Relaxed structures: Mo4S7Se

A uniaxial stress strained Mo4S7Se along [010]. Positive strain is tensile. Indices refer to the conventional cell of the ordered crystal (Cm). On the hexagonal axes of the simpler crystal in which S and Se aren't told apart, [010] is of the type <11-20>. The atoms and the rest of the lattice relaxed, so that the only stress is the imposed one.

Mo4S7Se (Cm), +0.5% uniaxial strain along [010], relaxed in r2SCAN+D3(BJ) (VASP):
{"group": "Cm", "cell": {"a": 25.439, "b": 3.201, "c": 5.507, "beta": 102.49}, "sites": [["Mo", "2a", 0.1241, 0.5, 0.2902], ["Mo", "2a", 0.1241, 0, 0.79], ["Mo", "2a", 0.3771, 0, 0.7085], ["Mo", "2a", 0.3771, 0.5, 0.2137], ["S", "2a", 0.0618, 0, 0.3942], ["S", "2a", 0.0618, 0.5, 0.8941], ["S", "2a", 0.1863, 0.5, 0.019], ["S", "2a", 0.1864, 0, 0.5181], ["S", "2a", 0.3148, 0.5, 0.4826], ["S", "2a", 0.4385, 0, 0.1058], ["S", "2a", 0.4397, 0.5, 0.6077], ["Se", "2a", 0.3083, 0, 0.976]]}

Mo4S7Se (Cm), +0.5% uniaxial strain along [010], relaxed in PBE+D3(BJ) (GPAW):
{"group": "Cm", "cell": {"a": 24.919, "b": 3.179, "c": 5.47, "beta": 102.67}, "sites": [["Mo", "2a", 0.1229, 0, 0.7868], ["Mo", "2a", 0.123, 0.5, 0.2919], ["Mo", "2a", 0.3758, 0.5, 0.2095], ["Mo", "2a", 0.3759, 0, 0.7093], ["S", "2a", 0.0586, 0, 0.3908], ["S", "2a", 0.0596, 0.5, 0.8928], ["S", "2a", 0.1871, 0, 0.5198], ["S", "2a", 0.3116, 0.5, 0.4797], ["S", "2a", 0.3118, 0, 0.9785], ["S", "2a", 0.4399, 0, 0.1073], ["S", "2a", 0.44, 0.5, 0.6072], ["Se", "2a", 0.1938, 0.5, 0.0265]]}

Mo4S7Se (Cm), +1% uniaxial strain along [010], relaxed in r2SCAN+D3(BJ) (VASP):
{"group": "Cm", "cell": {"a": 25.42, "b": 3.217, "c": 5.5, "beta": 102.48}, "sites": [["Mo", "2a", 0.1241, 0.5, 0.2899], ["Mo", "2a", 0.1241, 0, 0.7897], ["Mo", "2a", 0.3771, 0, 0.7087], ["Mo", "2a", 0.3771, 0.5, 0.214], ["S", "2a", 0.0618, 0, 0.3937], ["S", "2a", 0.0619, 0.5, 0.8936], ["S", "2a", 0.1863, 0.5, 0.0184], ["S", "2a", 0.1864, 0, 0.5175], ["S", "2a", 0.3149, 0.5, 0.4833], ["S", "2a", 0.4385, 0, 0.1064], ["S", "2a", 0.4396, 0.5, 0.6083], ["Se", "2a", 0.3083, 0, 0.9766]]}

Mo4S7Se (Cm), +1% uniaxial strain along [010], relaxed in PBE+D3(BJ) (GPAW):
{"group": "Cm", "cell": {"a": 24.901, "b": 3.195, "c": 5.464, "beta": 102.66}, "sites": [["Mo", "2a", 0.1241, 0.5, 0.2906], ["Mo", "2a", 0.1242, 0, 0.7904], ["Mo", "2a", 0.377, 0, 0.7082], ["Mo", "2a", 0.3771, 0.5, 0.2133], ["S", "2a", 0.06, 0, 0.3924], ["S", "2a", 0.0601, 0.5, 0.8923], ["S", "2a", 0.1882, 0.5, 0.021], ["S", "2a", 0.1883, 0, 0.5198], ["S", "2a", 0.3129, 0.5, 0.4807], ["S", "2a", 0.4403, 0, 0.1076], ["S", "2a", 0.4414, 0.5, 0.6097], ["Se", "2a", 0.3062, 0, 0.9741]]}

Mo4S7Se (Cm), +1.5% uniaxial strain along [010], relaxed in r2SCAN+D3(BJ) (VASP):
{"group": "Cm", "cell": {"a": 25.4, "b": 3.233, "c": 5.493, "beta": 102.47}, "sites": [["Mo", "2a", 0.1229, 0, 0.7858], ["Mo", "2a", 0.1229, 0.5, 0.2911], ["Mo", "2a", 0.3759, 0.5, 0.2105], ["Mo", "2a", 0.3759, 0, 0.7103], ["S", "2a", 0.0604, 0, 0.3911], ["S", "2a", 0.0616, 0.5, 0.8931], ["S", "2a", 0.1851, 0, 0.5161], ["S", "2a", 0.3136, 0.5, 0.4831], ["S", "2a", 0.3137, 0, 0.9822], ["S", "2a", 0.4381, 0, 0.107], ["S", "2a", 0.4382, 0.5, 0.6069], ["Se", "2a", 0.1916, 0.5, 0.0227]]}

Mo4S7Se (Cm), +1.5% uniaxial strain along [010], relaxed in PBE+D3(BJ) (GPAW):
{"group": "Cm", "cell": {"a": 24.883, "b": 3.211, "c": 5.457, "beta": 102.66}, "sites": [["Mo", "2a", 0.1241, 0.5, 0.2905], ["Mo", "2a", 0.1242, 0, 0.7902], ["Mo", "2a", 0.377, 0, 0.7083], ["Mo", "2a", 0.3771, 0.5, 0.2134], ["S", "2a", 0.0601, 0, 0.3919], ["S", "2a", 0.0601, 0.5, 0.8918], ["S", "2a", 0.1882, 0.5, 0.0204], ["S", "2a", 0.1883, 0, 0.5192], ["S", "2a", 0.313, 0.5, 0.4813], ["S", "2a", 0.4403, 0, 0.1081], ["S", "2a", 0.4414, 0.5, 0.6102], ["Se", "2a", 0.3063, 0, 0.9746]]}

Mo4S7Se (Cm), +1.5% uniaxial strain along [010], other dimensions held, relaxed in r2SCAN+D3(BJ) (VASP):
{"group": "Cm", "cell": {"a": 25.459, "b": 3.233, "c": 5.514, "beta": 102.49}, "sites": [["Mo", "2a", 0.1229, 0, 0.7853], ["Mo", "2a", 0.1229, 0.5, 0.2907], ["Mo", "2a", 0.3759, 0.5, 0.211], ["Mo", "2a", 0.3759, 0, 0.7108], ["S", "2a", 0.0606, 0, 0.3911], ["S", "2a", 0.0618, 0.5, 0.8931], ["S", "2a", 0.1849, 0, 0.5157], ["S", "2a", 0.3138, 0.5, 0.4835], ["S", "2a", 0.3139, 0, 0.9827], ["S", "2a", 0.4379, 0, 0.107], ["S", "2a", 0.438, 0.5, 0.6069], ["Se", "2a", 0.1914, 0.5, 0.0223]]}

Mo4S7Se (Cm), +1.5% uniaxial strain along [010], other dimensions held, relaxed in PBE+D3(BJ) (GPAW):
{"group": "Cm", "cell": {"a": 24.936, "b": 3.211, "c": 5.477, "beta": 102.67}, "sites": [["Mo", "2a", 0.1241, 0.5, 0.2906], ["Mo", "2a", 0.1242, 0, 0.7903], ["Mo", "2a", 0.377, 0, 0.7082], ["Mo", "2a", 0.3771, 0.5, 0.2134], ["S", "2a", 0.0602, 0, 0.3924], ["S", "2a", 0.0603, 0.5, 0.8923], ["S", "2a", 0.188, 0.5, 0.0205], ["S", "2a", 0.1881, 0, 0.5194], ["S", "2a", 0.3131, 0.5, 0.4812], ["S", "2a", 0.4401, 0, 0.1076], ["S", "2a", 0.4412, 0.5, 0.6097], ["Se", "2a", 0.3065, 0, 0.9745]]}
